Trigonal RbVS2 from first principles

This crystal was derived from NaRhS2 (R-3m) by replacing Na by Rb, then replacing Rh by V.

How was it computed?
The geometry is from PBEsol (VASP, 500 eV cutoff) under symmetry constraints. Single-point runs followed with TASK (VASP). Values from the machine-learned potential PET-OMat-S follow a separate relaxation.

Computing times, on virtual CPUs of a shared AMD EPYC server
Method | k-points | One run
PBEsol (VASP) | 11×11×11 | 3 min on 2 CPUs
r2SCAN+SOC (VASP) | 11×11×11 | 13 min on 16 CPUs
TASK (VASP) | 11×11×11 | 4 min on 6 CPUs
HSE06 (VASP) | 10×10×10 | 1.7 h on 16 CPUs
PET-OMat-S | n/a | under 1 s on 1 CPU
One run is the wall time to compute the 4-atom cell from scratch, at fixed geometry with those k-points, plus any analysis of its bands, orbitals and charges, which differs between methods. HSE06 (VASP) takes its exact exchange from every second k-point along each axis.

A machine-learned potential finds that this structure, once disturbed, distorts and gains at least 7 meV per atom. The formation energy's elemental references include the S8 molecule. TASK is a meta-GGA for band gaps, whose exchange depends strongly on the kinetic energy density, with LDA correlation. The density of states is a broadened average over interpolated bands, and can be 20% or more from the value at the Fermi level itself. Bulk RbVS2 was computed with parallel spins. At its relaxed geometry under PBEsol, the lower of two antiparallel starts ends within 15 meV per magnetic atom, so the true order is left open.

Where are the atoms?
The crystal is trigonal (R-3m). Its primitive cell in POSCAR format:
RbVS2
1.0
1.8192 3.1509 0
-1.8192 3.1509 0
0 -2.1006 7.294
Rb S V
1 2 1
Direct
0 0 0
0.2241 0.2241 0.6723
0.7759 0.7759 0.3277
0.5 0.5 0.5

What is known of its stability?
At 0 K, PBEsol finds no imaginary vibration at the zone centre, though PET-OMat-S finds it unstable, with imaginary vibration in a supercell of 16 atoms (down to 112i cm⁻¹).

What does the calculation predict?
Property | Method and value
Formation energy (eV/atom) | PBEsol gives −1.007, PET-OMat-S gives −0.964
Spin moment per atom (μB) | PBEsol gives 0.50, TASK gives 0.50
Volume per atom (Å³) | PBEsol gives 20.90, PET-OMat-S gives 22.02
Bulk modulus (GPa) | PBEsol gives 60, PET-OMat-S gives 52
Density of states at E_F (states/eV per atom) | PBEsol gives 0.98, TASK gives 0.84

It has no band gap in PBEsol, and the states at the Fermi level are mainly V d.